Relaxed structures: Cu2ZnHfS4

In Cu2ZnHfS4, one Cu atom in 8 (site 1 of 2) was replaced by Co or Ag. All runs used one cell of 32 atoms, in which the atoms and the lattice relaxed.

Cu2ZnHfS4 (I-4), relaxed in PBE (SIESTA):
{"group": "I-4", "cell": {"a": 5.424, "c": 10.981}, "sites": [["Cu", "2a", 0, 0, 0], ["Cu", "2c", 0, 0.5, 0.25], ["Hf", "2b", 0, 0, 0.5], ["S", "8g", 0.2412, 0.2455, 0.1274], ["Zn", "2d", 0, 0.5, 0.75]]}

Co substituting for Cu (site 1 of 2) in Cu2ZnHfS4 (I-4), 1 in 8, spin-polarized, relaxed in PBEsol (Quantum ESPRESSO):
{"group": "I-4", "cell": {"a": 7.514, "c": 21.666}, "sites": [["Co", "2a", 0, 0, 0], ["Cu", "2b", 0, 0, 0.5], ["Cu", "2c", 0, 0.5, 0.25], ["Cu", "2d", 0, 0.5, 0.75], ["Cu", "8g", 0.2478, 0.7521, 0.8761], ["Hf", "4e", 0, 0, 0.2508], ["Hf", "4f", 0, 0.5, 0.5011], ["S", "8g", 0.0024, 0.2362, 0.0629], ["S", "8g", 0.0025, 0.2381, 0.5648], ["S", "8g", 0.0029, 0.7404, 0.8142], ["S", "8g", 0.0051, 0.7382, 0.315], ["Zn", "8g", 0.2487, 0.7496, 0.125]]}

Co substituting for Cu (site 1 of 2) in Cu2ZnHfS4 (I-4), 1 in 8, spin-polarized, relaxed in PBE (SIESTA):
{"group": "I-4", "cell": {"a": 7.644, "c": 21.99}, "sites": [["Co", "2a", 0, 0, 0], ["Cu", "2b", 0, 0, 0.5], ["Cu", "2c", 0, 0.5, 0.25], ["Cu", "2d", 0, 0.5, 0.75], ["Cu", "8g", 0.2471, 0.2482, 0.1238], ["Hf", "4e", 0, 0, 0.2508], ["Hf", "4f", 0, 0.5, 0.5007], ["S", "8g", 0.0006, 0.2387, 0.0621], ["S", "8g", 0.002, 0.2424, 0.5641], ["S", "8g", 0.0024, 0.7442, 0.8135], ["S", "8g", 0.0037, 0.742, 0.3144], ["Zn", "8g", 0.249, 0.75, 0.125]]}

Ag substituting for Cu (site 1 of 2) in Cu2ZnHfS4 (I-4), 1 in 8, relaxed in PBEsol (Quantum ESPRESSO):
{"group": "I-4", "cell": {"a": 7.579, "c": 21.762}, "sites": [["Ag", "2a", 0, 0, 0], ["Cu", "2b", 0, 0, 0.5], ["Cu", "2c", 0, 0.5, 0.25], ["Cu", "2d", 0, 0.5, 0.75], ["Cu", "8g", 0.2433, 0.2493, 0.6274], ["Hf", "4e", 0, 0, 0.2475], ["Hf", "4f", 0, 0.5, 0.5005], ["S", "8g", 0.0007, 0.7371, 0.8148], ["S", "8g", 0.0033, 0.2383, 0.5641], ["S", "8g", 0.004, 0.7429, 0.3121], ["S", "8g", 0.0047, 0.2574, 0.0699], ["Zn", "8g", 0.245, 0.7545, 0.6263]]}

Ag substituting for Cu (site 1 of 2) in Cu2ZnHfS4 (I-4), 1 in 8, relaxed in PBE (SIESTA):
{"group": "I-4", "cell": {"a": 7.727, "c": 22.023}, "sites": [["Ag", "2a", 0, 0, 0], ["Cu", "2b", 0, 0, 0.5], ["Cu", "2c", 0, 0.5, 0.25], ["Cu", "2d", 0, 0.5, 0.75], ["Cu", "8g", 0.2428, 0.2498, 0.6271], ["Hf", "4e", 0, 0, 0.2475], ["Hf", "4f", 0, 0.5, 0.5002], ["S", "8g", 0.0004, 0.2589, 0.8142], ["S", "8g", 0.0019, 0.2424, 0.5633], ["S", "8g", 0.0032, 0.261, 0.0694], ["S", "8g", 0.0036, 0.7468, 0.3115], ["Zn", "8g", 0.2446, 0.7549, 0.6264]]}
